Relaxed structures: TiMn2Sb

One point defect at a time was put into TiMn2Sb: Mn vacancy; Sb vacancy. The perfect cell has 32 atoms. Its lattice was held, and the atoms relaxed.

TiMn2Sb (Fm-3m), spin-polarized, relaxed in r2SCAN (doubtful):
{"group": "Fm-3m", "cell": {"a": 6.358}, "sites": [["Mn", "8c", 0.25, 0.25, 0.25], ["Sb", "4b", 0, 0, 0.5], ["Ti", "4a", 0, 0, 0]]}

TiMn2Sb (Fm-3m), spin-polarized, relaxed in r2SCAN+rVV10 (doubtful):
{"group": "Fm-3m", "cell": {"a": 6.329}, "sites": [["Mn", "8c", 0.25, 0.25, 0.25], ["Sb", "4b", 0, 0, 0.5], ["Ti", "4a", 0, 0, 0]]}

A neutral Mn vacancy in TiMn2Sb (Fm-3m), 32-atom cell, spin-polarized, relaxed in r2SCAN (doubtful):
{"group": "F-43m", "cell": {"a": 12.717}, "sites": [["Mn", "4b", 0, 0, 0.5], ["Mn", "4c", 0.25, 0.25, 0.25], ["Mn", "4d", 0.25, 0.25, 0.75], ["Mn", "24f", 0, 0, 0.2533], ["Mn", "24g", 0.0016, 0.25, 0.75], ["Sb", "16e", 0.1209, 0.1209, 0.8791], ["Sb", "16e", 0.1253, 0.1253, 0.3747], ["Ti", "16e", 0.1243, 0.1243, 0.1243], ["Ti", "16e", 0.1248, 0.1248, 0.6248]]}

A neutral Mn vacancy in TiMn2Sb (Fm-3m), 32-atom cell, spin-polarized, relaxed in PBEsol:
{"group": "F-43m", "cell": {"a": 11.99}, "sites": [["Mn", "4b", 0, 0, 0.5], ["Mn", "4c", 0.25, 0.25, 0.25], ["Mn", "4d", 0.25, 0.25, 0.75], ["Mn", "24f", 0, 0, 0.254], ["Mn", "24g", 0.0006, 0.25, 0.75], ["Sb", "16e", 0.1203, 0.1203, 0.8797], ["Sb", "16e", 0.1257, 0.3743, 0.1257], ["Ti", "16e", 0.1237, 0.1237, 0.1237], ["Ti", "16e", 0.1265, 0.1265, 0.6265]]}

A neutral Mn vacancy in TiMn2Sb (Fm-3m), 32-atom cell, spin-polarized, relaxed in r2SCAN+rVV10 (doubtful):
{"group": "F-43m", "cell": {"a": 12.658}, "sites": [["Mn", "4b", 0, 0, 0.5], ["Mn", "4c", 0.25, 0.25, 0.25], ["Mn", "4d", 0.25, 0.25, 0.75], ["Mn", "24f", 0, 0, 0.2532], ["Mn", "24g", 0.0016, 0.25, 0.75], ["Sb", "16e", 0.1208, 0.1208, 0.8792], ["Sb", "16e", 0.1254, 0.1254, 0.3746], ["Ti", "16e", 0.1242, 0.1242, 0.1242], ["Ti", "16e", 0.1248, 0.1248, 0.6248]]}

A neutral Sb vacancy in TiMn2Sb (Fm-3m), 32-atom cell, spin-polarized, relaxed in r2SCAN (doubtful):
{"group": "Fm-3m", "cell": {"a": 12.717}, "sites": [["Mn", "32f", 0.1121, 0.1121, 0.3879], ["Mn", "32f", 0.1256, 0.1256, 0.1256], ["Sb", "4a", 0, 0, 0], ["Sb", "24d", 0, 0.25, 0.25], ["Ti", "8c", 0.25, 0.25, 0.25], ["Ti", "24e", 0, 0, 0.2433]]}

A neutral Sb vacancy in TiMn2Sb (Fm-3m), 32-atom cell, spin-polarized, relaxed in PBEsol:
{"group": "Fm-3m", "cell": {"a": 11.99}, "sites": [["Mn", "32f", 0.1142, 0.1142, 0.3858], ["Mn", "32f", 0.1267, 0.1267, 0.1267], ["Sb", "4a", 0, 0, 0], ["Sb", "24d", 0, 0.25, 0.25], ["Ti", "8c", 0.25, 0.25, 0.25], ["Ti", "24e", 0, 0, 0.245]]}

A neutral Sb vacancy in TiMn2Sb (Fm-3m), 32-atom cell, spin-polarized, relaxed in r2SCAN+rVV10 (doubtful):
{"group": "Fm-3m", "cell": {"a": 12.658}, "sites": [["Mn", "32f", 0.1122, 0.1122, 0.3878], ["Mn", "32f", 0.1255, 0.1255, 0.1255], ["Sb", "4a", 0, 0, 0], ["Sb", "24d", 0, 0.25, 0.25], ["Ti", "8c", 0.25, 0.25, 0.25], ["Ti", "24e", 0, 0, 0.2434]]}
